Relaxed structures: Ge3Si13

In Ge3Si13, one Si atom in 26 (site 6 of 13) was replaced by P or In. All runs used one cell of 32 atoms, in which the atoms and the lattice relaxed.

Ge3Si13 (Cm), relaxed in PBE (Quantum ESPRESSO):
{"group": "Cm", "cell": {"a": 25.551, "b": 3.903, "c": 6.761, "beta": 95.06}, "sites": [["Ge", "2a", 0.0298, 0, 0.3444], ["Ge", "2a", 0.1557, 0.5, 0.2223], ["Ge", "2a", 0.1895, 0, 0.0582], ["Si", "2a", 0.0313, 0.5, 0.8425], ["Si", "2a", 0.0611, 0.5, 0.1833], ["Si", "2a", 0.0629, 0, 0.6913], ["Si", "2a", 0.156, 0, 0.7151], ["Si", "2a", 0.1877, 0.5, 0.5673], ["Si", "2a", 0.281, 0.5, 0.5947], ["Si", "2a", 0.2843, 0, 0.094], ["Si", "2a", 0.312, 0, 0.4395], ["Si", "2a", 0.3139, 0.5, 0.936], ["Si", "2a", 0.4051, 0, 0.4703], ["Si", "2a", 0.4069, 0.5, 0.967], ["Si", "2a", 0.4348, 0.5, 0.3124], ["Si", "2a", 0.4379, 0, 0.8118]]}

P substituting for Si (site 6 of 13) in Ge3Si13 (Cm), 1 in 26, relaxed in PBE (Quantum ESPRESSO):
32
Lattice="-0.5818 -3.9244 6.7387 0.5944 -3.8905 -6.718 12.6799 1.9332 -0.0018" pbc="T T T"
Si 11.437 -1.959 -4.618
Ge 1.158 -3.892 -4.402
Si 8.264 -3.929 -3.751
Si 10.609 -3.909 -3.553
Si 5.023 -1.951 -2.886
Si 7.388 -1.952 -2.728
Si 1.773 -3.905 -2.065
Si 4.132 -3.909 -1.907
Si 11.198 -3.921 -1.252
Si 11.185 -0.022 -1.263
Si 0.887 -5.85 -1.034
Si 0.871 -1.965 -1.049
Si 8.026 -5.873 -0.433
P 7.993 -1.974 -0.417
Si 10.364 -5.878 -0.198
Si 10.319 -1.97 -0.21
Ge 4.796 -3.899 0.394
Ge 4.782 -0.026 0.379
Si 7.187 -3.932 0.649
Si 7.179 0.002 0.632
Si 1.474 -5.867 1.249
Si 1.435 -1.959 1.236
Ge 3.883 -5.868 1.515
Ge 3.821 -1.963 1.507
Si 10.813 -1.981 2.109
Ge 0.549 -3.918 2.312
Si 7.675 -3.911 2.978
Si 10.017 -3.936 3.178
Si 4.423 -1.973 3.827
Si 6.78 -1.973 4.008
Si 1.153 -3.925 4.661
Si 3.522 -3.923 4.818

In substituting for Si (site 6 of 13) in Ge3Si13 (Cm), 1 in 26, spin-polarized, relaxed in PBE (Quantum ESPRESSO):
32
Lattice="-0.604 -3.9037 6.7759 0.6014 -3.9218 -6.7866 12.8978 1.9607 -0.0027" pbc="T T T"
Si 11.616 -1.963 -4.67
Ge 1.137 -3.929 -4.447
Si 8.38 -3.903 -3.809
Si 10.758 -3.914 -3.602
Si 5.075 -1.962 -2.979
Si 7.423 -1.964 -2.883
Si 1.807 -3.915 -2.103
Si 4.188 -3.918 -1.945
Si 11.452 -3.926 -1.302
Si 11.467 0.02 -1.288
Si 0.919 -5.893 -1.098
Si 0.942 -1.936 -1.079
Si 8.136 -5.867 -0.447
In 8.181 -1.951 -0.449
Si 10.521 -5.866 -0.235
Si 10.716 -1.954 -0.212
Ge 4.81 -3.943 0.395
Ge 4.83 0.037 0.406
Si 7.185 -4.022 0.692
Si 7.201 0.107 0.702
Si 1.385 -5.865 1.225
Si 1.466 -1.954 1.24
Ge 3.759 -5.872 1.495
Ge 3.876 -1.951 1.506
Si 11.064 -1.943 2.133
Ge 0.571 -3.9 2.369
Si 7.78 -3.912 2.977
Si 10.169 -3.906 3.181
Si 4.512 -1.944 3.838
Si 6.887 -1.945 4.025
Si 1.275 -3.904 4.69
Si 3.632 -3.903 4.843
